Relaxed structures: InAlPAs

A uniaxial stress strained InAlPAs along [11-20]. Positive strain is tensile. Indices refer to the conventional cell of the ordered crystal (P3m1). The atoms and the rest of the lattice relaxed, so that the only stress is the imposed one.

InAlPAs (P3m1), +1.5% uniaxial strain along [11-20], relaxed in PBE (VASP):
{"group": "Cm", "cell": {"a": 7.079, "b": 4.17, "c": 6.791, "beta": 90.01}, "sites": [["Al", "2a", 0.3345, 0, 0.9923], ["As", "2a", 0.3299, 0, 0.3572], ["In", "2a", 0.1662, 0.5, 0.5108], ["P", "2a", 0.1694, 0.5, 0.8917]]}

InAlPAs (P3m1), +3% uniaxial strain along [11-20], relaxed in PBE (VASP):
{"group": "Cm", "cell": {"a": 7.041, "b": 4.232, "c": 6.774, "beta": 90.01}, "sites": [["Al", "2a", 0.3358, 0, 0.992], ["As", "2a", 0.3264, 0, 0.3578], ["In", "2a", 0.1656, 0.5, 0.5101], ["P", "2a", 0.1721, 0.5, 0.8921]]}

InAlPAs (P3m1), +4.5% uniaxial strain along [11-20], relaxed in PBE (VASP):
{"group": "Cm", "cell": {"a": 7.003, "b": 4.293, "c": 6.756, "beta": 90.02}, "sites": [["Al", "2a", 0.3374, 0, 0.9918], ["As", "2a", 0.3227, 0, 0.3584], ["In", "2a", 0.1649, 0.5, 0.5094], ["P", "2a", 0.175, 0.5, 0.8925]]}

InAlPAs (P3m1), +4.5% uniaxial strain along [11-20], other dimensions held, relaxed in PBE (VASP):
{"group": "Cm", "cell": {"a": 7.116, "b": 4.293, "c": 6.807, "beta": 90.0}, "sites": [["Al", "2a", 0.3361, 0, 0.9923], ["As", "2a", 0.3262, 0, 0.3589], ["In", "2a", 0.1656, 0.5, 0.5088], ["P", "2a", 0.1721, 0.5, 0.892]]}
